Relaxed structures: GaAs

In GaAs, one As atom in 16 was replaced by S, Ge or Se. All runs used one cell of 32 atoms, in which the atoms and the lattice relaxed.

S substituting for As in GaAs (F-43m), 1 in 16, relaxed in PBEsol (GPAW):
{"group": "I-43m", "cell": {"a": 11.399}, "sites": [["As", "6b", 0, 0, 0.5], ["As", "24g", 0.0013, 0.2493, 0.2493], ["Ga", "8c", 0.1255, 0.1255, 0.8745], ["Ga", "24g", 0.1243, 0.3746, 0.6254], ["S", "2a", 0, 0, 0]]}
